Relaxed structures: CdSn5Te6

In CdSn5Te6, one Sn atom in 15 (site 1 of 3) was replaced by Sb or Bi. All runs used one cell of 36 atoms, in which the atoms and the lattice relaxed.

Sb substituting for Sn (site 1 of 3) in CdSn5Te6 (C2/m), 1 in 15, relaxed in r2SCAN:
{"group": "C2/m", "cell": {"a": 14.819, "b": 13.372, "c": 12.667, "beta": 115.14}, "sites": [["Cd", "2c", 0, 0, 0.5], ["Cd", "4i", 0.1664, 0.5, 0.8342], ["Sb", "2a", 0, 0, 0], ["Sn", "4g", 0, 0.3341, 0], ["Sn", "4h", 0, 0.3343, 0.5], ["Sn", "4i", 0.1664, 0.5, 0.3336], ["Sn", "8j", 0.1657, 0.1672, 0.8318], ["Sn", "8j", 0.1689, 0.1697, 0.3338], ["Te", "4i", 0.0019, 0, 0.7486], ["Te", "4i", 0.1661, 0.5, 0.0804], ["Te", "4i", 0.168, 0.5, 0.5883], ["Te", "8j", 0.0043, 0.3366, 0.7526], ["Te", "8j", 0.165, 0.1644, 0.5829], ["Te", "8j", 0.1673, 0.1612, 0.0845]]}

Sb substituting for Sn (site 1 of 3) in CdSn5Te6 (C2/m), 1 in 15, relaxed in PBEsol:
{"group": "C2/m", "cell": {"a": 14.609, "b": 13.199, "c": 12.512, "beta": 115.07}, "sites": [["Cd", "2c", 0, 0, 0.5], ["Cd", "4i", 0.166, 0.5, 0.8337], ["Sb", "2a", 0, 0, 0], ["Sn", "4g", 0, 0.3329, 0], ["Sn", "4h", 0, 0.3345, 0.5], ["Sn", "4i", 0.1662, 0.5, 0.3338], ["Sn", "8j", 0.1665, 0.1671, 0.8326], ["Sn", "8j", 0.1681, 0.1701, 0.3341], ["Te", "4i", 0.0006, 0, 0.7491], ["Te", "4i", 0.1662, 0.5, 0.0805], ["Te", "4i", 0.1682, 0.5, 0.5884], ["Te", "8j", 0.0042, 0.3367, 0.7526], ["Te", "8j", 0.1634, 0.1633, 0.5814], ["Te", "8j", 0.168, 0.1615, 0.0844]]}

Bi substituting for Sn (site 1 of 3) in CdSn5Te6 (C2/m), 1 in 15, relaxed in r2SCAN:
{"group": "C2/m", "cell": {"a": 14.849, "b": 13.39, "c": 12.682, "beta": 115.13}, "sites": [["Bi", "2a", 0, 0, 0], ["Cd", "2c", 0, 0, 0.5], ["Cd", "4i", 0.1658, 0.5, 0.834], ["Sn", "4g", 0, 0.3348, 0], ["Sn", "4h", 0, 0.3347, 0.5], ["Sn", "4i", 0.1667, 0.5, 0.3339], ["Sn", "8j", 0.1645, 0.1665, 0.8307], ["Sn", "8j", 0.1696, 0.1705, 0.334], ["Te", "4i", 0.0006, 0, 0.7457], ["Te", "4i", 0.166, 0.5, 0.0803], ["Te", "4i", 0.1676, 0.5, 0.588], ["Te", "8j", 0.0037, 0.3364, 0.7524], ["Te", "8j", 0.165, 0.1643, 0.5827], ["Te", "8j", 0.17, 0.1632, 0.0859]]}

Bi substituting for Sn (site 1 of 3) in CdSn5Te6 (C2/m), 1 in 15, relaxed in PBEsol:
{"group": "C2/m", "cell": {"a": 14.642, "b": 13.22, "c": 12.525, "beta": 115.1}, "sites": [["Bi", "2a", 0, 0, 0], ["Cd", "2c", 0, 0, 0.5], ["Cd", "4i", 0.1653, 0.5, 0.8333], ["Sn", "4g", 0, 0.3332, 0], ["Sn", "4h", 0, 0.3346, 0.5], ["Sn", "4i", 0.1664, 0.5, 0.3338], ["Sn", "8j", 0.1651, 0.1661, 0.8317], ["Sn", "8j", 0.1689, 0.1706, 0.3346], ["Te", "4i", 0.0009, 0, 0.2548], ["Te", "4i", 0.1661, 0.5, 0.0803], ["Te", "4i", 0.1678, 0.5, 0.5882], ["Te", "8j", 0.0037, 0.3364, 0.7524], ["Te", "8j", 0.1635, 0.1634, 0.5813], ["Te", "8j", 0.1709, 0.1637, 0.0858]]}
